Relaxed structures: RuCo2Si3

In RuCo2Si3, every Ru atom was replaced by Ni or Ir. Each began in the structure of RuCo2Si3, and the atoms and the lattice relaxed within its symmetry.

RuCo2Si3 (P4/mmm), relaxed in LDA (Quantum ESPRESSO):
{"group": "P4/mmm", "cell": {"a": 2.838, "c": 8.066}, "sites": [["Co", "2g", 0, 0, 0.1589], ["Ru", "1b", 0, 0, 0.5], ["Si", "1c", 0.5, 0.5, 0], ["Si", "2h", 0.5, 0.5, 0.3183]]}

NiCo2Si3 (P4/mmm), relaxed in LDA (Quantum ESPRESSO):
{"group": "P4/mmm", "cell": {"a": 2.756, "c": 8.121}, "sites": [["Co", "2g", 0, 0, 0.1646], ["Ni", "1b", 0, 0, 0.5], ["Si", "1c", 0.5, 0.5, 0], ["Si", "2h", 0.5, 0.5, 0.3282]]}

IrCo2Si3 (P4/mmm), unstable to distortion according to a learned potential, relaxed in LDA (Quantum ESPRESSO):
{"group": "P4/mmm", "cell": {"a": 2.832, "c": 8.273}, "sites": [["Co", "2g", 0, 0, 0.1635], ["Ir", "1b", 0, 0, 0.5], ["Si", "1c", 0.5, 0.5, 0], ["Si", "2h", 0.5, 0.5, 0.3073]]}

NiCo2Si3 (P4/mmm), held on the lattice of RuCo2Si3, relaxed in LDA (Quantum ESPRESSO):
{"group": "P4/mmm", "cell": {"a": 2.839, "c": 8.066}, "sites": [["Co", "2g", 0, 0, 0.1647], ["Ni", "1b", 0, 0, 0.5], ["Si", "1c", 0.5, 0.5, 0], ["Si", "2h", 0.5, 0.5, 0.3286]]}
